Computed properties of C5H3At2N (Fmm2)

C5H3At2N was derived from C5H3I2N (Fmm2) by replacing I by At.

We optimised the atoms and lattice with plane-wave r2SCAN+D3(BJ) in our DFT code, keeping the symmetry. For comparison we relaxed it with the hybrid HSE06+D3(BJ) (our DFT code).

Computing times, on virtual CPUs of a shared AMD EPYC server
Method | k-points | One run
r2SCAN+D3(BJ) (our DFT code) | 6×6×6 | 2 min on 1 CPU
r2SCAN+D3(BJ) (VASP) | 6×6×6 | not given
r2SCAN+rVV10 (our DFT code) | 6×6×6 | 86 s on 1 CPU
DD-PBE0 (VASP) | 3×3×3 | not given
HSE06+D3(BJ) (our DFT code) | 4×4×4 | 2.9 min on 2 CPUs
One run is the wall time to compute the 11-atom cell from scratch, at fixed geometry with those k-points, plus any analysis of its bands, orbitals and charges, which differs between methods. One run of DD-PBE0 (VASP) leaves out the run for its permittivity. Semilocal runs correct the energies, forces and stresses of HSE06+D3(BJ) (our DFT code) for a coarse k-mesh, and a single run's time leaves them out.

The formation energy's elemental references include diamond-cubic C. Spin-orbit coupling splits the 6p bands of At by 2 eV or more, so the gaps, masses and densities of states of a method without it are rough. HSE06+D3(BJ) (our DFT code): In tests on layered crystals, this functional made a layer's own lattice about 1% too small, and put the layers about 3% too close. The HSE06+D3(BJ) k-mesh is coarse, which can put its gap about 0.05 eV off.

data_C5H3At2N
_symmetry_space_group_name_H-M 'Fmm2'
_symmetry_Int_Tables_number 42
_cell_length_a 6.812
_cell_length_b 17.443
_cell_length_c 6.197
_cell_angle_alpha 90
_cell_angle_beta 90
_cell_angle_gamma 90
loop_
_atom_site_label
_atom_site_fract_x
_atom_site_fract_y
_atom_site_fract_z
H1 0 0.1232 0.3703
H2 0 0 0.1654
C1 0 0.4353 0.1773
C2 0 0.0688 0.4537
C3 0 0 0.3409
N1 0 0 0.7877
At1 0 0.3274 0.3695

Property | Method and value
Band gap (eV) | r2SCAN+D3(BJ) gives 2.79, HSE06+D3(BJ) gives 3.42
Formation energy (eV/atom) | r2SCAN+D3(BJ) gives 0.075, HSE06+D3(BJ) gives 0.113
Volume per atom (Å³) | r2SCAN+D3(BJ) gives 16.73, HSE06+D3(BJ) gives 16.19
Bulk modulus (GPa) | r2SCAN+D3(BJ) gives 11, HSE06+D3(BJ) gives 12

In r2SCAN+D3(BJ) the gap is indirect; the valence edge is mainly At p and C p; the conduction edge is mainly At p and C p. BEEF-vdW in the program VASP disagrees on the volume per atom, giving 20.16 Å³.

At 0 K, rVV10 in our DFT code finds no imaginary vibration at the zone centre, though BEEF-vdW in the program VASP finds almost no stiffness against one strain. In r2SCAN+D3(BJ) it is unstable against its elements.